Crystal record: AgSbVO4 (P4322)

The starting structure is that of LiMnSbO4 (P4322), with Mn replaced by V, and Li replaced by Ag.

VASP relaxed the atoms and the lattice in PBE+U, with PBE PAW potentials (O, V_pv, Ag, Sb), a 520 eV cutoff, Gaussian smearing of 0.05 eV, U = 3.25 eV on V d and 4×4×3 k-points along the computed cell's own vectors. r2SCAN was run once at that geometry, with no U, from the same starting spins. The spins are collinear and spin–orbit coupling is left out, so no moment has an orbital part. An atom's moment is the part within a sphere round it, so the atoms' moments needn't add up to the cell's. In a test, such moments on V to Ni lay typically 0.2 to 0.4 μB from measured ordered moments. In a test, a search of spin orders like the one below ended with antiparallel spins for three in four known antiferromagnets, and with parallel ones for seven in eight ferromagnets.

Computing times, on virtual CPUs of a shared Intel Xeon server
Method | k-points | Work | Runs | Total CPU time
PBE+U (VASP) | 4×4×3 | 1 cell of 28 atoms, relaxed | 7 | 10 h
r2SCAN (VASP) | 4×4×3 | 1 cell of 28 atoms, fixed geometry | 1 | 70 min
A total includes any relaxation, mostly from another method's geometry, and further runs for band edges, spin states, other properties or references, whose cells and meshes can differ.

A machine-learned potential finds that the relaxed structure, once disturbed, distorts and gains about 92 meV per atom or more. The PBE+U formation energy is against the pure elements, each relaxed by the same method but with no U on V. It includes the fitted corrections of Wang et al. (2021) that the Materials Project uses: −0.687 eV for each O and −1.700 eV for each V. In a test on known compounds, such values lay typically 0.05 eV per atom from measured enthalpies, and over 0.18 in one case of ten. It doesn't show whether the crystal is stable against other compounds.

Property | Method and value
Net spin moment of the 28-atom cell | PBE+U gives 0.00 μB, r2SCAN gives 0.00 μB
Formation energy | PBE+U gives −1.533 eV/atom
Volume | PBE+U gives 13.85 Å³ per atom

In PBE+U the state given has antiparallel spins that cancel, and a gap at the computed k-points. Its spins started with sizes of 3 μB on V. The crystal was first relaxed from a start with parallel spins, and two other patterns of signs were then tried at that geometry. The lower lay 36 meV per atom of V below the first state, so it was relaxed in its turn and is the one given. The first had parallel spins, with a net moment of 7.37 μB for this cell. An order that wasn't tried may lie lower. The relaxation kept the symmetry of the atoms and their starting spins. Any distortions of under 0.02 Å were then averaged out.

The crystal is tetragonal (P4322). Its 28-atom cell in fractional coordinates:
a, b, c = 6.547, 6.547, 9.046 Å; α, β, γ = 90°, 90°, 90°
O 0.7126 0.9857 0.5278
O 0.2874 0.9857 0.4722
O 0.0143 0.2874 0.2222
O 0.9857 0.2874 0.7778
O 0.0143 0.7126 0.2778
O 0.9857 0.7126 0.7222
O 0.7126 0.0143 0.9722
O 0.2874 0.0143 0.0278
O 0.514 0.2802 0.2637
O 0.486 0.2802 0.7363
O 0.7198 0.486 0.4863
O 0.2802 0.486 0.5137
O 0.7198 0.514 0.0137
O 0.2802 0.514 0.9863
O 0.486 0.7198 0.7637
O 0.514 0.7198 0.2363
V 0.2737 0.2737 0.125
V 0.7263 0.7263 0.625
V 0.7263 0.2737 0.875
V 0.2737 0.7263 0.375
Ag 0.8049 0 0.25
Ag 0.1951 0 0.75
Ag 0 0.1951 0.5
Ag 0 0.8049 0
Sb 0.5 0.2202 0.5
Sb 0.7798 0.5 0.25
Sb 0.2202 0.5 0.75
Sb 0.5 0.7798 0

Spin moments in μB, in the same order of atoms:
PBE+U: −0.03 0.03 −0.03 0.03 0.03 −0.03 0.03 −0.03 −0.04 0.04 −0.04 0.04 0.04 −0.04 −0.04 0.04 1.88 1.88 −1.88 −1.88 0.00 0.00 0.00 0.00 0.00 0.00 0.00 0.00
r2SCAN: −0.03 0.03 −0.03 0.03 0.03 −0.03 0.03 −0.03 −0.03 0.03 −0.03 0.03 0.03 −0.03 −0.03 0.03 1.73 1.73 −1.73 −1.73 0.00 0.00 0.00 0.00 0.00 0.00 0.00 0.00